Orthorhombic Er6Ni2Ga from first principles

The starting structure is Materials Project mp-1189112.

Method
VASP relaxed the atoms and the lattice in PBE, with PBE PAW potentials (Ni_pv, Ga_d, Er_3), a 520 eV cutoff, Gaussian smearing of 0.1 eV and 4×4×4 k-points along the computed cell's own vectors. The spins are collinear and spin–orbit coupling is left out, so no moment has an orbital part. An atom's moment is the part within a sphere round it, so the atoms' moments needn't add up to the cell's.

Computing times, on virtual CPUs of a shared Intel Xeon server
Method | k-points | Work | Runs | Total CPU time
PBE (VASP) | 4×4×4 | 1 cell of 18 atoms, relaxed | 4 | 8.2 h
A total includes any relaxation, mostly from another method's geometry, and further runs for band edges, spin states, other properties or references, whose cells and meshes can differ.

The 4f electrons of Er are frozen in the core, as in Er³⁺, so no computed moment includes theirs. By Hund's rules the free ion has 9 μB, from spin and orbit together, and a crystal's field can lower that. The PBE formation energy is against the pure elements, each relaxed by the same method, and has no fitted corrections. In a test on known compounds, such values lay typically 0.05 eV per atom from measured enthalpies, and over 0.18 in one case of ten. It doesn't show whether the crystal is stable against other compounds.

Results
Net spin moment of the 18-atom cell, without the 4f electrons of Er: PBE gives 0.00 μB
Formation energy: PBE gives −0.388 eV/atom
Volume: PBE gives 23.70 Å³ per atom

In PBE the state given has no atom with a moment of 0.1 μB or more, and no gap or one of under 0.1 eV. Its spins started with sizes of 1.5 μB on Ni. The crystal was first relaxed from a start with parallel spins, and two other patterns of signs were then tried at that geometry. Both ended with much the same moments as the first. An order that wasn't tried may lie lower. The relaxation kept the symmetry of the atoms and their starting spins. Any distortions of under 0.02 Å were then averaged out.

Structure
The crystal is orthorhombic, Immm (No. 71), with a = 9.169 Å, b = 9.448 Å, c = 9.851 Å. These and the sites are of the conventional cell, and the computed one has 18 atoms.

Element | Site | Position | Spin moment in PBE, without the 4f electrons of Er (μB)
Ni | 4h | 0, 0.1525, 1/2 | 0.00
Ni | 4i | 0, 0, 0.1222 | 0.00
Ga | 2b | 1/2, 0, 0 | 0.00
Ga | 2d | 0, 1/2, 0 | 0.00
Er | 8l | 0, 0.3040, 0.2632 | 0.00
Er | 8m | 0.1938, 0, 0.3267 | 0.00
Er | 8n | 0.2163, 0.1805, 0 | 0.00